Crystal record: IrPd2Au3 (C2/m)

The starting structure is that of PdAu (R-3m), with 1/3 of the Pd replaced by Ir in one ordered arrangement.

PBEsol: plane-wave DFT (GPAW), gave the structure
PET-OMAD-S: machine-learned potential, relaxed for itself

Computing times, on virtual CPUs of a shared server
Method | k-points | One run
PBEsol (GPAW) | 15×15×6 | 5.1 min on 8 CPUs
PET-OMAD-S | n/a | under 1 s on 1 CPU
One run is the wall time to compute the 6-atom cell from scratch, at fixed geometry with those k-points, plus any analysis of its bands, orbitals and charges, which differs between methods.

The density of states is a broadened average over interpolated bands, and can be 20% or more from the value at the Fermi level itself.

The crystal is monoclinic (C2/m). Its primitive cell in JSON:
{"lattice_angstrom": [[1.9887, -1.3973, 4.2268], [1.9887, 1.3973, 4.2268], [-8.0241, 0.0, 0.0024]], "species": ["Pd", "Pd", "Ir", "Au", "Au", "Au"], "fractional": [[0.335, 0.335, 0.1726], [0.665, 0.665, 0.8274], [0.0, 0.0, 0.5], [0.0, 0.0, 0.0], [0.6646, 0.6646, 0.3339], [0.3354, 0.3354, 0.6661]]}

At 0 K, PET-OMAD-S finds no imaginary vibration in a supercell of 48 atoms. In PBEsol it is unstable against its elements.

Property | PBEsol | PET-OMAD-S
Formation energy (eV/atom) | 0.143 | 0.114
Volume per atom (Å³) | 15.80 | 15.57
Bulk modulus (GPa) | n/a | 198
Density of states at E_F (states/eV per atom) | 0.94 | n/a

It has no band gap in PBEsol, and the states at the Fermi level are mainly Ir d and Pd d. Local-orbital BLYP in the program SIESTA disagrees on the volume per atom, giving 17.75 Å³.